Relaxed structures: SnF2

Films of SnF2 with (001) faces were cut to different thicknesses. Each has the bulk's composition, and bare surfaces. The in-plane lattice was held at the bulk's, and all atoms relaxed.

SnF2 (P212121), relaxed in PBEsol (VASP):
{"group": "P2_12_12_1", "cell": {"a": 4.801, "b": 5.232, "c": 8.19}, "sites": [["F", "4a", 0.0314, 0.3822, 0.0439], ["F", "4a", 0.0868, 0.7768, 0.8043], ["Sn", "4a", 0.2225, 0.9896, 0.1221]]}

The (001) surface of SnF2 (P212121), 12.4 Å film, relaxed in PBEsol (VASP) (doubtful: the cells may differ in a second way, such as a distortion that only some of them made, so their differences needn't come from the stated change):
18
Lattice="4.9982 0 0 0 5.1029 0 0 0 24.6003" pbc="T T F"
Sn 1.064 2.49 6.557
F 2.647 4.079 6.853
F 4.859 0.677 7.117
F 2.352 1.606 7.936
F 0.159 3.293 8.258
Sn 3.576 4.925 8.526
Sn 1.716 2.47 11.33
F 0.081 0.867 11.524
F 2.81 4.332 11.979
F 0.311 3.322 12.621
F 2.58 1.684 13.076
Sn 4.215 0.081 13.27
Sn 1.076 2.729 16.074
F 2.658 4.361 16.342
F 4.851 0.946 16.665
F 2.36 1.875 17.483
F 0.148 3.576 17.747
Sn 3.563 0.061 18.043
